Orthorhombic BaHg2Bi4 from first principles

This crystal was derived from BaAu2Bi4 (Cmmm) by replacing Au by Hg.

How was it computed?
We optimised the atoms and lattice with plane-wave r2SCAN+D3(BJ) in VASP, keeping the symmetry.

Computing times, on virtual CPUs of a shared Intel Xeon server
Method | k-points | One run
r2SCAN+D3(BJ) (VASP) | 9×8×8 | not given
r2SCAN+D3(BJ) (GPAW) | 9×8×8 | 15 min on 8 CPUs
rMS-RPBEl (VASP) | 9×8×8 | not given
One run is the wall time to compute the 7-atom cell from scratch, at fixed geometry with those k-points, plus any analysis of its bands, orbitals and charges, which differs between methods.

The density of states is a broadened average over interpolated bands, and can be 20% or more from the value at the Fermi level itself.

What does the calculation predict?
Property | r2SCAN+D3(BJ)
Formation energy (eV/atom) | −0.269
Volume per atom (Å³) | 31.73
Density of states at E_F (states/eV per atom) | 0.45

It has no band gap in r2SCAN+D3(BJ), and the states at the Fermi level are mainly Bi p. With 11×11×11 k-points in place of 9×8×8, r2SCAN+D3(BJ) gives a density of states at E_F of 0.41 states/eV per atom.

Where are the atoms?
data_BaHg2Bi4
_symmetry_space_group_name_H-M 'Cmmm'
_symmetry_Int_Tables_number 65
_cell_length_a 4.705
_cell_length_b 19.641
_cell_length_c 4.808
_cell_angle_alpha 90
_cell_angle_beta 90
_cell_angle_gamma 90
loop_
_atom_site_label
_atom_site_fract_x
_atom_site_fract_y
_atom_site_fract_z
Ba1 0 0 0
Hg1 0 0.4299 0.5
Bi1 0 0.3334 0
Bi2 0 0.1717 0.5